Trigonal CaZn5Se2Te4 from first principles

This crystal was modelled from MgZn5Se2Te4 (P3m1; itself made from ZnTe by substitution) by replacing Mg by Hg, then replacing Hg by Ca.

The geometry is from HSE06 (VASP, 450 eV cutoff) under symmetry constraints. Values from r2SCAN (VASP) and the machine-learned potential PET-OMat-S follow a separate relaxation.

Computing times, on virtual CPUs of a shared Intel Xeon server
Method | k-points | One run
HSE06 (VASP) | 4×4×1 | not given
r2SCAN (VASP) | 8×8×1 | not given
TASK (GPAW) | 8×8×1 | 6.8 min on 6 CPUs
PBEsol0 (VASP) | 4×4×1 | not given
PET-OMat-S | n/a | under 1 s on 1 CPU
One run is the wall time to compute the 12-atom cell from scratch, at fixed geometry with those k-points, plus any analysis of its bands, orbitals and charges, which differs between methods. Semilocal runs correct the energies, forces and stresses of HSE06 (VASP) for a coarse k-mesh, and a single run's time leaves them out.

A machine-learned potential finds that this structure, once disturbed, distorts and gains at least 13 meV per atom. Spin-orbit coupling is left out of the properties listed below, though the crystal holds Te. The HSE06 k-mesh is coarse, which can put its gap about 0.05 eV off.

The crystal is trigonal (P3m1). Its primitive cell in POSCAR format:
CaZn5Se2Te4
1.0
-2.1456 3.7163 0
-2.1456 -3.7163 0
0 0 21.8062
Ca Zn Se Te
1 5 2 4
Direct
0.3333 0.6667 0.3431
0.3333 0.6667 0.9865
0.6667 0.3333 0.15
0.6667 0.3333 0.5303
0.3333 0.6667 0.676
0.6667 0.3333 0.8218
0.6667 0.3333 0.6435
0.3333 0.6667 0.7894
0.3333 0.6667 0.1083
0.6667 0.3333 0.2713
0.3333 0.6667 0.4858
0.6667 0.3333 0.944

Property | Method and value
Band gap (eV) | HSE06 gives 1.59, r2SCAN gives 1.18
Formation energy (eV/atom) | HSE06 gives −0.780, r2SCAN gives −0.754, PET-OMat-S gives −0.642
Volume per atom (Å³) | HSE06 gives 28.98, r2SCAN gives 28.61, PET-OMat-S gives 29.53
Harmonic-mean electron mass (m_e) | r2SCAN gives 0.154

In HSE06 the gap is direct; the valence edge is mainly Te p. The hybrid PBEsol0 in the program VASP disagrees on the band gap, giving 2.15 eV. Local-orbital PBEsol in the program GPAW disagrees on the band gap, giving 0.65 eV.

At 0 K, PET-OMat-S finds a vibration that is very soft or unstable.